Relaxed structures: HfPt2

In HfPt2, a fraction x of the Hf atoms was replaced by Ta. Every composition used one cell of 12 atoms with 4 of these sites, and the atoms and the lattice relaxed.

HfPt2 (Fmmm), relaxed in r2SCAN (our DFT code):
{"group": "Fmmm", "cell": {"a": 4.863, "b": 4.866, "c": 8.707}, "sites": [["Hf", "4a", 0, 0, 0], ["Pt", "8i", 0, 0, 0.3403]]}

HfPt2 (Fmmm), relaxed in PBEsol (our DFT code):
{"group": "Fmmm", "cell": {"a": 4.837, "b": 4.84, "c": 8.641}, "sites": [["Hf", "4a", 0, 0, 0], ["Pt", "8i", 0, 0, 0.3395]]}

HfPt2 (Fmmm), relaxed in TM (VASP):
{"group": "Fmmm", "cell": {"a": 4.823, "b": 4.826, "c": 8.674}, "sites": [["Hf", "4a", 0, 0, 0], ["Pt", "8i", 0, 0, 0.3395]]}

HfPt2 (Fmmm), relaxed in HSE06 (our DFT code):
{"group": "Fmmm", "cell": {"a": 4.857, "b": 4.861, "c": 8.72}, "sites": [["Hf", "4a", 0, 0, 0], ["Pt", "8i", 0, 0, 0.3406]]}

Hf3TaPt8 (Immm), relaxed in PBEsol (our DFT code):
{"group": "Immm", "cell": {"a": 4.818, "b": 8.57, "c": 9.659}, "sites": [["Hf", "2c", 0, 0, 0.5], ["Hf", "4j", 0, 0.5, 0.2489], ["Pt", "4g", 0, 0.3382, 0], ["Pt", "4h", 0, 0.3393, 0.5], ["Pt", "8l", 0, 0.1597, 0.2432], ["Ta", "2a", 0, 0, 0]]}

HfTaPt4 (Cmmm), relaxed in r2SCAN (our DFT code):
{"group": "Cmmm", "cell": {"a": 4.827, "b": 8.559, "c": 4.828}, "sites": [["Hf", "2c", 0, 0.5, 0.5], ["Pt", "4i", 0, 0.338, 0], ["Pt", "4j", 0, 0.1587, 0.5], ["Ta", "2a", 0, 0, 0]]}

HfTaPt4 (Cmmm), relaxed in PBEsol (our DFT code):
{"group": "Cmmm", "cell": {"a": 4.803, "b": 8.508, "c": 4.803}, "sites": [["Hf", "2c", 0, 0.5, 0.5], ["Pt", "4i", 0, 0.3374, 0], ["Pt", "4j", 0, 0.1593, 0.5], ["Ta", "2a", 0, 0, 0]]}

HfTaPt4 (Cmmm), relaxed in TM (VASP):
{"group": "Cmmm", "cell": {"a": 4.795, "b": 8.539, "c": 4.796}, "sites": [["Hf", "2c", 0, 0.5, 0.5], ["Pt", "4i", 0, 0.3374, 0], ["Pt", "4j", 0, 0.1595, 0.5], ["Ta", "2a", 0, 0, 0]]}

HfTaPt4 (Cmmm), relaxed in HSE06 (our DFT code):
{"group": "Cmmm", "cell": {"a": 4.817, "b": 8.563, "c": 4.816}, "sites": [["Hf", "2c", 0, 0.5, 0.5], ["Pt", "4i", 0, 0.3381, 0], ["Pt", "4j", 0, 0.1584, 0.5], ["Ta", "2a", 0, 0, 0]]}

HfTa3Pt8 (Immm), relaxed in PBEsol (our DFT code):
{"group": "Immm", "cell": {"a": 4.782, "b": 8.451, "c": 9.59}, "sites": [["Hf", "2c", 0, 0, 0.5], ["Pt", "4g", 0, 0.3389, 0], ["Pt", "4h", 0, 0.34, 0.5], ["Pt", "8l", 0, 0.1623, 0.2436], ["Ta", "2a", 0, 0, 0], ["Ta", "4j", 0, 0.5, 0.2481]]}

TaPt2 (I4/mmm), relaxed in TM (VASP):
{"group": "I4/mmm", "cell": {"a": 3.373, "c": 8.425}, "sites": [["Pt", "4e", 0, 0, 0.3375], ["Ta", "2a", 0, 0, 0]]}
